Magnetic moments of Rb3Mg2NiF9 (P63/mmc)

The starting structure is that of RbMgF3 (P63/mmc), with the Mg on one of its sites replaced by Ni.

VASP relaxed the atoms and the lattice in PBE+U, with PBE PAW potentials (F, Mg, Ni_pv, Rb_sv), a 520 eV cutoff, Gaussian smearing of 0.05 eV, U = 6.2 eV on Ni d and 5×5×2 k-points along the computed cell's own vectors. r2SCAN was run once at that geometry, with no U, from the same starting spins. The spins are collinear and spin–orbit coupling is left out, so no moment has an orbital part. An atom's moment is the part within a sphere round it, so the atoms' moments needn't add up to the cell's. In a test, such moments on V to Ni lay typically 0.2 to 0.4 μB from measured ordered moments. In a test, a search of spin orders like the one below ended with antiparallel spins for three in four known antiferromagnets, and with parallel ones for seven in eight ferromagnets.

Computing times, on virtual CPUs of a shared server
Method | k-points | Work | Runs | Total CPU time
PBE+U (VASP) | 5×5×2 | 1 cell of 30 atoms, relaxed | 3 | 2.2 h
r2SCAN (VASP) | 5×5×2 | 1 cell of 30 atoms, fixed geometry | 1 | 1.9 h
A total includes any relaxation, mostly from another method's geometry, and further runs for band edges, spin states, other properties or references, whose cells and meshes can differ.

The PBE+U formation energy is against the pure elements, each relaxed by the same method but with no U on Ni. It includes the fitted corrections of Wang et al. (2021) that the Materials Project uses: −0.462 eV for each F and −2.541 eV for each Ni. In a test on known compounds, such values lay typically 0.05 eV per atom from measured enthalpies, and over 0.18 in one case of ten. It doesn't show whether the crystal is stable against other compounds.

Net spin moment of the 30-atom cell: PBE+U gives 4.00 μB, r2SCAN gives 4.00 μB
Formation energy: PBE+U gives −3.233 eV/atom
Volume: PBE+U gives 14.65 Å³ per atom

In PBE+U the state given has parallel spins, and a gap at the computed k-points. Its spins started with sizes of 3 μB on Ni. The crystal was first relaxed from a start with parallel spins, and one other pattern of signs was then tried at that geometry. The first state is the one given. The other had antiparallel spins that cancel, and lay within 1 meV per atom of Ni of it, above or below. So small a difference leaves the true order open. The relaxation kept the symmetry of the atoms and their starting spins. Any distortions of under 0.02 Å were then averaged out.

The crystal is hexagonal, P63/mmc (No. 194), with a = 5.934 Å, c = 14.414 Å. These and the sites are of the conventional cell, and the computed one has 30 atoms.

Element | Site | Position | Spin moment in PBE+U (μB) | Spin moment in r2SCAN (μB)
F | 6h | 0.5212, 0.0424, 1/4 | 0.00 | 0.00
F | 12k | 0.3340, 0.1670, 0.0801 | 0.02 | 0.03
Mg | 4f | 2/3, 1/3, 0.1533 | 0.00 | 0.00
Ni | 2a | 0, 0, 0 | 1.85 | 1.78
Rb | 2b | 0, 0, 1/4 | 0.00 | 0.00
Rb | 4f | 1/3, 2/3, 0.0977 | 0.00 | 0.00